Orthorhombic GdCoGaAl3 from first principles

The starting structure is that of PrCoAl4 (Pmma), with Pr replaced by Gd, and the Al on one of its sites replaced by Ga.

VASP relaxed the atoms and the lattice in PBE+U, with PBE PAW potentials (Al, Co, Ga_d, Gd), a 520 eV cutoff, Gaussian smearing of 0.1 eV, U = 6 eV on Gd f and 4×7×4 k-points along the computed cell's own vectors. The spins are collinear and spin–orbit coupling is left out, so no moment has an orbital part. An atom's moment is the part within a sphere round it, so the atoms' moments needn't add up to the cell's. In a test, a search of spin orders like the one below ended with antiparallel spins for three in four known antiferromagnets, and with parallel ones for seven in eight ferromagnets.

Computing times, on virtual CPUs of a shared Intel Xeon server
Method | k-points | Work | Runs | Total CPU time
PBE+U (VASP) | 4×7×4 | 1 cell of 12 atoms, relaxed | 5 | 9.8 h
A total includes any relaxation, mostly from another method's geometry, and further runs for band edges, spin states, other properties or references, whose cells and meshes can differ.

The PBE+U formation energy is against the pure elements, each relaxed by the same method, and has no fitted corrections. In a test on known compounds, such values lay typically 0.05 eV per atom from measured enthalpies, and over 0.18 in one case of ten. It doesn't show whether the crystal is stable against other compounds.

Property | Method and value
Net spin moment of the 12-atom cell | PBE+U gives 14.25 μB
Formation energy | PBE+U gives −0.505 eV/atom
Volume | PBE+U gives 17.22 Å³ per atom

In PBE+U the state given has parallel spins, and no gap or one of under 0.1 eV. Its spins started with sizes of 2.5 μB on Co and 7 μB on Gd. The crystal was first relaxed from a start with the spin of Gd opposed to those of the 3d metals, and two other patterns of signs were then tried at that geometry. The first state is the one given. The nearest other had antiparallel spins that cancel, and lay 2 meV per atom of Gd above it. So small a difference leaves the true order open. The relaxation kept the symmetry of the atoms and their starting spins. Any distortions of under 0.02 Å were then averaged out.

The crystal is orthorhombic, Pmma (No. 51), with a = 7.611 Å, b = 4.004 Å, c = 6.781 Å. These and the sites are of the conventional cell, and the computed one has 12 atoms.

Element | Site | Position | Spin moment in PBE+U (μB)
Al | 2c | 0, 0, 1/2 | 0.00
Al | 4j | 0.0712, 1/2, 0.1961 | −0.01
Co | 2e | 1/4, 0, 0.3075 | −0.03
Ga | 2f | 1/4, 1/2, 0.5526 | −0.02
Gd | 2e | 3/4, 0, 0.1166 | 6.92